Relaxed structures: Al3BP2As2

In Al3BP2As2, one P atom in 18 (next to 4 Al) was replaced by S, Se or Te. All runs used one cell of 72 atoms, in which the atoms and the lattice relaxed.

Al3BP2As2 (Pmm2), relaxed in PBEsol:
{"group": "Pmm2", "cell": {"a": 3.729, "b": 3.752, "c": 10.967}, "sites": [["Al", "1a", 0, 0, 0.5155], ["Al", "1a", 0, 0, 0.9836], ["Al", "1d", 0.5, 0.5, 0.2409], ["As", "1b", 0, 0.5, 0.379], ["As", "1c", 0.5, 0, 0.6557], ["B", "1d", 0.5, 0.5, 0.7589], ["P", "1b", 0, 0.5, 0.8536], ["P", "1c", 0.5, 0, 0.1128]]}

S substituting for P (next to 4 Al) in Al3BP2As2 (Pmm2), 1 in 18, relaxed in r2SCAN:
{"group": "Pmm2", "cell": {"a": 11.285, "b": 11.299, "c": 10.903}, "sites": [["Al", "1a", 0, 0, 0.5159], ["Al", "1a", 0, 0, 0.9829], ["Al", "1d", 0.5, 0.5, 0.2419], ["Al", "2e", 0.3293, 0, 0.9805], ["Al", "2e", 0.3333, 0, 0.517], ["Al", "2f", 0.1661, 0.5, 0.2414], ["Al", "2g", 0, 0.3331, 0.5163], ["Al", "2g", 0, 0.3335, 0.9829], ["Al", "2h", 0.5, 0.1711, 0.2447], ["Al", "4i", 0.1657, 0.1678, 0.2407], ["Al", "4i", 0.3325, 0.3337, 0.9834], ["Al", "4i", 0.3336, 0.3332, 0.5155], ["As", "1b", 0, 0.5, 0.3795], ["As", "1c", 0.5, 0, 0.6549], ["As", "2e", 0.1664, 0, 0.6548], ["As", "2f", 0.3331, 0.5, 0.3786], ["As", "2g", 0, 0.1666, 0.379], ["As", "2h", 0.5, 0.3329, 0.6544], ["As", "4i", 0.167, 0.3326, 0.6546], ["As", "4i", 0.3324, 0.1654, 0.3781], ["B", "1d", 0.5, 0.5, 0.7587], ["B", "2f", 0.167, 0.5, 0.7586], ["B", "2h", 0.5, 0.1665, 0.7597], ["B", "4i", 0.166, 0.1658, 0.7599], ["P", "1b", 0, 0.5, 0.8537], ["P", "2e", 0.1674, 0, 0.1136], ["P", "2f", 0.3337, 0.5, 0.8541], ["P", "2g", 0, 0.1665, 0.8542], ["P", "2h", 0.5, 0.3326, 0.1118], ["P", "4i", 0.1663, 0.3338, 0.1124], ["P", "4i", 0.335, 0.1671, 0.8543], ["S", "1c", 0.5, 0, 0.1133]]}

S substituting for P (next to 4 Al) in Al3BP2As2 (Pmm2), 1 in 18, relaxed in PBEsol:
{"group": "Pmm2", "cell": {"a": 11.21, "b": 11.253, "c": 10.924}, "sites": [["Al", "1a", 0, 0, 0.5167], ["Al", "1a", 0, 0, 0.9827], ["Al", "1d", 0.5, 0.5, 0.2412], ["Al", "2e", 0.3296, 0, 0.9805], ["Al", "2e", 0.3333, 0, 0.5176], ["Al", "2f", 0.166, 0.5, 0.241], ["Al", "2g", 0, 0.3331, 0.5172], ["Al", "2g", 0, 0.3339, 0.9824], ["Al", "2h", 0.5, 0.1708, 0.2439], ["Al", "4i", 0.1655, 0.1679, 0.24], ["Al", "4i", 0.3325, 0.3342, 0.983], ["Al", "4i", 0.3337, 0.3331, 0.516], ["As", "1b", 0, 0.5, 0.3803], ["As", "1c", 0.5, 0, 0.6567], ["As", "2e", 0.1665, 0, 0.6567], ["As", "2f", 0.3331, 0.5, 0.379], ["As", "2g", 0, 0.1667, 0.3795], ["As", "2h", 0.5, 0.333, 0.6559], ["As", "4i", 0.1672, 0.3325, 0.6563], ["As", "4i", 0.3322, 0.1653, 0.3783], ["B", "1d", 0.5, 0.5, 0.7588], ["B", "2f", 0.1671, 0.5, 0.7588], ["B", "2h", 0.5, 0.1667, 0.7594], ["B", "4i", 0.1663, 0.166, 0.7598], ["P", "1b", 0, 0.5, 0.8519], ["P", "2e", 0.1673, 0, 0.1133], ["P", "2f", 0.3337, 0.5, 0.8523], ["P", "2g", 0, 0.1667, 0.8533], ["P", "2h", 0.5, 0.3327, 0.1112], ["P", "4i", 0.1662, 0.334, 0.112], ["P", "4i", 0.3349, 0.1674, 0.8533], ["S", "1c", 0.5, 0, 0.1126]]}

Se substituting for P (next to 4 Al) in Al3BP2As2 (Pmm2), 1 in 18, relaxed in r2SCAN:
{"group": "Pmm2", "cell": {"a": 11.302, "b": 11.313, "c": 10.919}, "sites": [["Al", "1a", 0, 0, 0.5155], ["Al", "1a", 0, 0, 0.9826], ["Al", "1d", 0.5, 0.5, 0.2416], ["Al", "2e", 0.3238, 0, 0.9763], ["Al", "2e", 0.3333, 0, 0.5175], ["Al", "2f", 0.1664, 0.5, 0.2412], ["Al", "2g", 0, 0.3332, 0.9831], ["Al", "2g", 0, 0.3336, 0.5155], ["Al", "2h", 0.5, 0.177, 0.2497], ["Al", "4i", 0.1657, 0.1679, 0.2406], ["Al", "4i", 0.3323, 0.3336, 0.9834], ["Al", "4i", 0.333, 0.334, 0.5165], ["As", "1b", 0, 0.5, 0.3786], ["As", "1c", 0.5, 0, 0.6549], ["As", "2e", 0.1661, 0, 0.6544], ["As", "2f", 0.3332, 0.5, 0.3785], ["As", "2g", 0, 0.1667, 0.3787], ["As", "2h", 0.5, 0.3333, 0.6543], ["As", "4i", 0.1662, 0.3334, 0.6545], ["As", "4i", 0.3311, 0.1663, 0.3798], ["B", "1d", 0.5, 0.5, 0.7591], ["B", "2f", 0.1662, 0.5, 0.759], ["B", "2h", 0.5, 0.1667, 0.7593], ["B", "4i", 0.1656, 0.1666, 0.7593], ["P", "1b", 0, 0.5, 0.8545], ["P", "2e", 0.1661, 0, 0.1137], ["P", "2f", 0.3335, 0.5, 0.8543], ["P", "2g", 0, 0.1667, 0.8538], ["P", "2h", 0.5, 0.3337, 0.1115], ["P", "4i", 0.1664, 0.3337, 0.1124], ["P", "4i", 0.3337, 0.1679, 0.8528], ["Se", "1c", 0.5, 0, 0.1137]]}

Se substituting for P (next to 4 Al) in Al3BP2As2 (Pmm2), 1 in 18, relaxed in PBEsol:
{"group": "Pmm2", "cell": {"a": 11.227, "b": 11.271, "c": 10.937}, "sites": [["Al", "1a", 0, 0, 0.5161], ["Al", "1a", 0, 0, 0.9821], ["Al", "1d", 0.5, 0.5, 0.2408], ["Al", "2e", 0.3241, 0, 0.976], ["Al", "2e", 0.3334, 0, 0.5181], ["Al", "2f", 0.1663, 0.5, 0.2409], ["Al", "2g", 0, 0.3335, 0.5162], ["Al", "2g", 0, 0.3336, 0.9824], ["Al", "2h", 0.5, 0.1774, 0.2496], ["Al", "4i", 0.1655, 0.168, 0.24], ["Al", "4i", 0.3322, 0.334, 0.9828], ["Al", "4i", 0.3329, 0.3341, 0.5169], ["As", "1b", 0, 0.5, 0.3792], ["As", "1c", 0.5, 0, 0.6568], ["As", "2e", 0.1661, 0, 0.6563], ["As", "2f", 0.3333, 0.5, 0.3787], ["As", "2g", 0, 0.1667, 0.3791], ["As", "2h", 0.5, 0.3333, 0.6559], ["As", "4i", 0.1663, 0.3335, 0.6562], ["As", "4i", 0.3306, 0.1662, 0.3803], ["B", "1d", 0.5, 0.5, 0.7593], ["B", "2f", 0.1663, 0.5, 0.7593], ["B", "2h", 0.5, 0.1669, 0.759], ["B", "4i", 0.1659, 0.1667, 0.7591], ["P", "1b", 0, 0.5, 0.8529], ["P", "2e", 0.166, 0, 0.1134], ["P", "2f", 0.3335, 0.5, 0.8526], ["P", "2g", 0, 0.1668, 0.8528], ["P", "2h", 0.5, 0.3337, 0.1108], ["P", "4i", 0.1663, 0.3339, 0.112], ["P", "4i", 0.3338, 0.1682, 0.8518], ["Se", "1c", 0.5, 0, 0.1137]]}

Te substituting for P (next to 4 Al) in Al3BP2As2 (Pmm2), 1 in 18, relaxed in r2SCAN:
{"group": "Pmm2", "cell": {"a": 11.317, "b": 11.35, "c": 10.948}, "sites": [["Al", "1b", 0, 0.5, 0.0178], ["Al", "1b", 0, 0.5, 0.4852], ["Al", "1c", 0.5, 0, 0.759], ["Al", "2e", 0.1864, 0, 0.7422], ["Al", "2f", 0.3326, 0.5, 0.0164], ["Al", "2f", 0.3343, 0.5, 0.4857], ["Al", "2g", 0, 0.1666, 0.4816], ["Al", "2g", 0, 0.1851, 0.0305], ["Al", "2h", 0.5, 0.3332, 0.759], ["Al", "4i", 0.168, 0.3342, 0.7593], ["Al", "4i", 0.3331, 0.168, 0.0165], ["Al", "4i", 0.3354, 0.1681, 0.482], ["As", "1a", 0, 0, 0.3451], ["As", "1d", 0.5, 0.5, 0.6232], ["As", "2e", 0.3338, 0, 0.3459], ["As", "2f", 0.1667, 0.5, 0.6218], ["As", "2g", 0, 0.3345, 0.3464], ["As", "2h", 0.5, 0.1665, 0.622], ["As", "4i", 0.1677, 0.1709, 0.6175], ["As", "4i", 0.3348, 0.3351, 0.3459], ["B", "1c", 0.5, 0, 0.2402], ["B", "2e", 0.1669, 0, 0.2407], ["B", "2h", 0.5, 0.3352, 0.2403], ["B", "4i", 0.1679, 0.3353, 0.2413], ["P", "1d", 0.5, 0.5, 0.1442], ["P", "2e", 0.3352, 0, 0.8888], ["P", "2f", 0.167, 0.5, 0.1471], ["P", "2g", 0, 0.336, 0.8862], ["P", "2h", 0.5, 0.1667, 0.1452], ["P", "4i", 0.1692, 0.1685, 0.1499], ["P", "4i", 0.3336, 0.3335, 0.8876], ["Te", "1a", 0, 0, 0.886]]}

Te substituting for P (next to 4 Al) in Al3BP2As2 (Pmm2), 1 in 18, relaxed in PBEsol:
{"group": "Pmm2", "cell": {"a": 11.268, "b": 11.291, "c": 10.952}, "sites": [["Al", "1a", 0, 0, 0.5153], ["Al", "1a", 0, 0, 0.9812], ["Al", "1d", 0.5, 0.5, 0.24], ["Al", "2e", 0.3154, 0, 0.9691], ["Al", "2e", 0.3335, 0, 0.519], ["Al", "2f", 0.1668, 0.5, 0.2406], ["Al", "2g", 0, 0.3329, 0.9826], ["Al", "2g", 0, 0.3343, 0.5148], ["Al", "2h", 0.5, 0.1875, 0.2583], ["Al", "4i", 0.1657, 0.1681, 0.24], ["Al", "4i", 0.3318, 0.3356, 0.5185], ["Al", "4i", 0.332, 0.3335, 0.9825], ["As", "1b", 0, 0.5, 0.3773], ["As", "1c", 0.5, 0, 0.657], ["As", "2e", 0.1656, 0, 0.6557], ["As", "2f", 0.3337, 0.5, 0.3782], ["As", "2g", 0, 0.1667, 0.3786], ["As", "2h", 0.5, 0.3339, 0.6559], ["As", "4i", 0.1649, 0.3349, 0.6561], ["As", "4i", 0.3284, 0.1677, 0.3832], ["B", "1d", 0.5, 0.5, 0.76], ["B", "2f", 0.165, 0.5, 0.7603], ["B", "2h", 0.5, 0.1672, 0.7588], ["B", "4i", 0.165, 0.168, 0.7583], ["P", "1b", 0, 0.5, 0.8543], ["P", "2e", 0.1641, 0, 0.1134], ["P", "2f", 0.3332, 0.5, 0.853], ["P", "2g", 0, 0.1671, 0.8519], ["P", "2h", 0.5, 0.3351, 0.1103], ["P", "4i", 0.1665, 0.3338, 0.1118], ["P", "4i", 0.332, 0.1694, 0.8492], ["Te", "1c", 0.5, 0, 0.1152]]}
